Crystal record: Rb4NiO3 (P-1)

The starting structure is that of Cs4FeO3 (P-1), with Fe replaced by Ni, and Cs replaced by Rb.

Method
VASP relaxed the atoms and the lattice in PBE+U, with PBE PAW potentials (O, Ni_pv, Rb_sv), a 520 eV cutoff, Gaussian smearing of 0.05 eV, U = 6.2 eV on Ni d and 4×4×3 k-points along the computed cell's own vectors. r2SCAN was run once at that geometry, with no U, from the same starting spins. The spins are collinear and spin–orbit coupling is left out, so no moment has an orbital part. An atom's moment is the part within a sphere round it, so the atoms' moments needn't add up to the cell's. In a test, such moments on V to Ni lay typically 0.2 to 0.4 μB from measured ordered moments. In a test, a search of spin orders like the one below ended with antiparallel spins for three in four known antiferromagnets, and with parallel ones for seven in eight ferromagnets.

Computing times, on virtual CPUs of a shared Intel Xeon server
Method | k-points | Work | Runs | Total CPU time
PBE+U (VASP) | 4×4×3 | 1 cell of 16 atoms, relaxed | 9 | 6.6 h
r2SCAN (VASP) | 4×4×3 | 1 cell of 16 atoms, fixed geometry | 1 | 2 h
A total includes any relaxation, mostly from another method's geometry, and further runs for band edges, spin states, other properties or references, whose cells and meshes can differ.

The PBE+U formation energy is against the pure elements, each relaxed by the same method but with no U on Ni. It includes the fitted corrections of Wang et al. (2021) that the Materials Project uses: −0.687 eV for each O and −2.541 eV for each Ni. In a test on known compounds, such values lay typically 0.05 eV per atom from measured enthalpies, and over 0.18 in one case of ten. It doesn't show whether the crystal is stable against other compounds.

Structure
The crystal is triclinic, P-1 (No. 2), with a = 6.913 Å, b = 6.924 Å, c = 9.496 Å, α = 79.7°, β = 69.7°, γ = 62.1°. These and the sites are of the conventional cell, and the computed one has 16 atoms.

Element | Site | Position | Spin moment in PBE+U (μB) | Spin moment in r2SCAN (μB)
O | 2i | 0.1310, 0.0343, 0.6586 | 0.10 | 0.17
O | 2i | 0.4580, 0.1764, 0.1896 | 0.11 | 0.18
O | 2i | 0.7295, 0.4510, 0.1853 | 0.11 | 0.18
Ni | 2i | 0.6877, 0.1977, 0.2373 | 1.61 | 1.44
Rb | 2i | 0.0202, 0.2501, 0.3951 | 0.00 | 0.00
Rb | 2i | 0.2076, 0.2082, 0.0026 | 0.00 | 0.00
Rb | 2i | 0.2756, 0.6521, 0.1412 | 0.00 | 0.00
Rb | 2i | 0.4486, 0.2051, 0.6128 | 0.00 | 0.00

Results
Property | Method and value
Net spin moment of the 16-atom cell | PBE+U gives 4.00 μB, r2SCAN gives 4.00 μB
Formation energy | PBE+U gives −1.234 eV/atom
Volume | PBE+U gives 23.54 Å³ per atom

In PBE+U the state given has parallel spins, and a gap at the computed k-points. Its spins started with sizes of 3 μB on Ni. The crystal was first relaxed from a start with parallel spins, and one other pattern of signs was then tried at that geometry. The first state is the one given. The other had antiparallel spins that cancel, and lay within 1 meV per atom of Ni of it, above or below. So small a difference leaves the true order open. The relaxation kept the symmetry of the atoms and their starting spins. Any distortions of under 0.02 Å were then averaged out.